Relaxed structures: In3GaP4

Shear strain was applied to In3GaP4 between [100] and [010]. The strain is the decrease of the right angle between them, in hundredths of a radian. Indices refer to the conventional cell of the ordered crystal (Amm2). On the cubic axes of the simpler crystal in which Ga and In aren't told apart, [010] is of the type <110> and [100] is of the type <110>. Only the atoms relaxed in the strained cells.

In3GaP4 (Amm2), relaxed in PBEsol (VASP):
{"group": "Amm2", "cell": {"a": 4.078, "b": 8.162, "c": 11.547}, "sites": [["Ga", "2a", 0, 0, 0.4999], ["In", "2a", 0, 0, 0.9992], ["In", "4e", 0.5, 0.2491, 0.7501], ["P", "2b", 0.5, 0, 0.1249], ["P", "2b", 0.5, 0, 0.6149], ["P", "4d", 0, 0.2391, 0.3805]]}

In3GaP4 (Amm2), relaxed in PBE (SIESTA):
{"group": "Amm2", "cell": {"a": 4.158, "b": 8.319, "c": 11.772}, "sites": [["Ga", "2a", 0, 0, 0.4997], ["In", "2a", 0, 0, 0.9994], ["In", "4e", 0.5, 0.2494, 0.7501], ["P", "2b", 0.5, 0, 0.1249], ["P", "2b", 0.5, 0, 0.6153], ["P", "4d", 0, 0.2396, 0.3802]]}

In3GaP4 (Amm2), +1.12% shear strain between [100] and [010], relaxed in PBEsol (VASP):
{"group": "C2", "cell": {"a": 8.162, "b": 11.547, "c": 4.078, "beta": 90.64}, "sites": [["Ga", "2a", 0, 0.5001, 0], ["In", "2a", 0, 0.0008, 0], ["In", "4c", 0.2491, 0.2499, 0.4997], ["P", "2b", 0, 0.3851, 0.5], ["P", "2b", 0, 0.8751, 0.5], ["P", "4c", 0.2391, 0.6195, 0.0003]]}

In3GaP4 (Amm2), +2.25% shear strain between [100] and [010], relaxed in PBEsol (VASP):
{"group": "C2", "cell": {"a": 8.162, "b": 11.547, "c": 4.078, "beta": 91.29}, "sites": [["Ga", "2a", 0, 0.5001, 0], ["In", "2a", 0, 0.0008, 0], ["In", "4c", 0.2491, 0.2499, 0.4994], ["P", "2b", 0, 0.3851, 0.5], ["P", "2b", 0, 0.8751, 0.5], ["P", "4c", 0.2391, 0.6195, 0.0006]]}

In3GaP4 (Amm2), +3.38% shear strain between [100] and [010], relaxed in PBEsol (VASP):
{"group": "C2", "cell": {"a": 8.163, "b": 11.547, "c": 4.079, "beta": 91.94}, "sites": [["Ga", "2a", 0, 0.5001, 0], ["In", "2a", 0, 0.0008, 0], ["In", "4c", 0.2491, 0.2499, 0.4991], ["P", "2b", 0, 0.385, 0.5], ["P", "2b", 0, 0.8751, 0.5], ["P", "4c", 0.2391, 0.6195, 0.0009]]}

In3GaP4 (Amm2), +3.38% shear strain between [100] and [010], relaxed in r2SCAN (VASP):
{"group": "C2", "cell": {"a": 8.195, "b": 11.597, "c": 4.095, "beta": 91.94}, "sites": [["Ga", "2a", 0, 0.5004, 0], ["In", "2a", 0, 0.0006, 0], ["In", "4c", 0.2494, 0.2499, 0.4991], ["P", "2b", 0, 0.3851, 0.5], ["P", "2b", 0, 0.8751, 0.5], ["P", "4c", 0.2391, 0.6195, 0.001]]}

In3GaP4 (Amm2), +3.38% shear strain between [100] and [010], relaxed in PBE (SIESTA):
{"group": "C2", "cell": {"a": 8.321, "b": 11.772, "c": 4.159, "beta": 91.94}, "sites": [["Ga", "2a", 0, 0.5003, 0], ["In", "2a", 0, 0.0006, 0], ["In", "4c", 0.2494, 0.2499, 0.4992], ["P", "2b", 0, 0.3847, 0.5], ["P", "2b", 0, 0.8751, 0.5], ["P", "4c", 0.2396, 0.6198, 0.0009]]}
